Crystal record: Cu2CdSnO4 (P-3m1)

The starting structure is that of CuGaO2 (P6_3/mmc), with Ga replaced by equal parts of Cd and Sn in one ordered arrangement.

Structure relaxed by PBEsol in our DFT code. Relaxed separately: the machine-learned potential MACE-MPA-0.

Computing times, on virtual CPUs of a shared Intel Xeon (Granite Rapids) server
Method | k-points | One run
PBEsol (our DFT code) | 13×13×4 | 3.7 min on 2 CPUs
r2SCAN (our DFT code) | 13×13×4 | 4.2 min on 2 CPUs
HSEsol (our DFT code) | 7×7×2 | 4.7 min on 4 CPUs
MACE-MPA-0 | n/a | under 1 s on 1 CPU
One run is the wall time to compute the 8-atom cell from scratch, at fixed geometry with those k-points, plus any analysis of its bands, orbitals and charges, which differs between methods.

A machine-learned potential finds that this structure, once disturbed, distorts and gains at least 10 meV per atom. The density of states is a broadened average over interpolated bands, and can be 20% or more from the value at the Fermi level itself. The spins were started parallel, and another order may lie lower.

Property | Method and value
Formation energy (eV/atom) | PBEsol gives −0.797, MACE-MPA-0 gives −0.964
Spin moment per atom (μB) | PBEsol gives 0.07
Volume per atom (Å³) | PBEsol gives 14.39, MACE-MPA-0 gives 14.98
Bulk modulus (GPa) | MACE-MPA-0 gives 99
Density of states at E_F (states/eV per atom) | PBEsol gives 0.36

It has no band gap in PBEsol, and the states at the Fermi level are mainly O p and Cu d. Local-orbital RPBE+D3 in the program GPAW disagrees on the density of states at E_F, giving 0.76 states/eV per atom.

At 0 K, MACE-MPA-0 finds it unstable, with imaginary vibration in a supercell of 32 atoms (down to 153i cm⁻¹).

Trigonal, P-3m1 (No. 164), with a = 3.407 Å, c = 11.446 Å
O 2d (1/3, 2/3, 0.4114), 2d (1/3, 2/3, 0.0976)
Cu 2d (1/3, 2/3, 0.2502)
Cd 1a (0, 0, 0)
Sn 1b (0, 0, 1/2)